Crystal record: Ga2AlPSb2 (P3m1)

The starting structure is that of GaSb (F-43m), with 1/3 of the Sb replaced by P and 1/3 of the Ga replaced by Al in one ordered arrangement.

We optimised the atoms and lattice with plane-wave PBEsol in VASP, keeping the symmetry. For comparison we relaxed it with the machine-learned potential PET-OMAD-S.

Computing times, on virtual CPUs of a shared server
Method | k-points | One run
PBEsol (VASP) | 11×11×4 | 2.1 min on 1 CPU
PET-OMAD-S | n/a | under 1 s on 1 CPU
One run is the wall time to compute the 6-atom cell from scratch, at fixed geometry with those k-points, plus any analysis of its bands, orbitals and charges, which differs between methods.

The density of states is a broadened average over interpolated bands, and can be 20% or more from the value at the Fermi level itself. The formation energy's elemental references include orthorhombic P.

The crystal is trigonal (P3m1). Its primitive cell in JSON:
{"lattice_angstrom": [[2.0893, -3.6188, 0.0], [-4.1786, 0.0, 0.0], [0.0, 0.0, -10.2877]], "species": ["Al", "P", "Ga", "Ga", "Sb", "Sb"], "fractional": [[0.0, 0.0, 0.9987], [0.3333, 0.6667, 0.4174], [0.6667, 0.3333, 0.3526], [0.3333, 0.6667, 0.6461], [0.6667, 0.3333, 0.095], [0.0, 0.0, 0.7402]]}

At 0 K, PBEsol finds no imaginary vibration at the zone centre.

Formation energy (eV/atom): PBEsol gives −0.136, PET-OMAD-S gives −0.148
Volume per atom (Å³): PBEsol gives 25.93, PET-OMAD-S gives 25.78
Bulk modulus (GPa): PBEsol gives 59, PET-OMAD-S gives 56
Density of states at E_F (states/eV per atom): PBEsol gives 0.05
Shear modulus (GPa): PBEsol gives 32, PET-OMAD-S gives 29
Highest phonon at Γ (cm⁻¹): PBEsol gives 343, PET-OMAD-S gives 339

It has no band gap in PBEsol.